HfZrAl (P63/mmc)

This crystal was modelled from Zr2Al (P63/mmc) by replacing 50% of the Zr by Hf in an ordered pattern.

We optimised the atoms and lattice with plane-wave r2SCAN in our DFT code, keeping the symmetry. For comparison we relaxed it with the hybrid HSE06 (our DFT code), PBEsol (our DFT code) and the machine-learned potential PET-OMAD-S.

Computing times, on virtual CPUs of a shared AMD EPYC server
Method | k-points | One run
r2SCAN (our DFT code) | 8×8×6 | 38 s on 1 CPU
r2SCAN (VASP) | 8×8×6 | not given
PBEsol (our DFT code) | 8×8×6 | 16 s on 1 CPU
r2SCAN-L (VASP) | 8×8×6 | not given
revTPSS (VASP) | 8×8×6 | not given
HSE06 (our DFT code) | 7×7×5 | 42 s on 4 CPUs
PET-OMAD-S | n/a | under 1 s on 1 CPU
One run is the wall time to compute the 6-atom cell from scratch, at fixed geometry with those k-points, plus any analysis of its bands, orbitals and charges, which differs between methods.

HSE06 tends to make a metal's bands too wide and its moments too large, so a GGA is often nearer to measurement. The density of states is a broadened average over interpolated bands, and can be 20% or more from the value at the Fermi level itself.

The crystal is hexagonal (P63/mmc). Its primitive cell in extended XYZ format, in Å:
6
Lattice="4.8568 0 0 -2.4284 4.2061 0 0 0 5.9179" pbc="T T T"
Al 0 2.804 4.438
Al 2.428 1.402 1.479
Zr 0 0 0
Zr 0 0 2.959
Hf 0 2.804 1.479
Hf 2.428 1.402 4.438

Property | r2SCAN | HSE06 | PBEsol | PET-OMAD-S
Formation energy (eV/atom) | −0.350 | −0.336 | −0.317 | −0.322
Volume per atom (Å³) | 20.15 | 20.22 | 19.64 | 19.69
Bulk modulus (GPa) | 113 | 113 | 114 | 106
Density of states within 0.4 eV of E_F (states/eV per atom) | 0.82 | 0.70 | 0.89 | n/a
Shear modulus (GPa) | 63 | 63 | 60 | 55
Debye temperature from elasticity (K) | 338 | 339 | 329 | 316

It has no band gap in r2SCAN, and the states at the Fermi level are mainly Zr d and Hf d. It has none in HSE06 either.

At 0 K, PBEsol finds no imaginary vibration at the zone centre. Its r2SCAN energy of mixing from Zr2Al and Hf2Al in the P63/mmc structure is +8 meV/atom.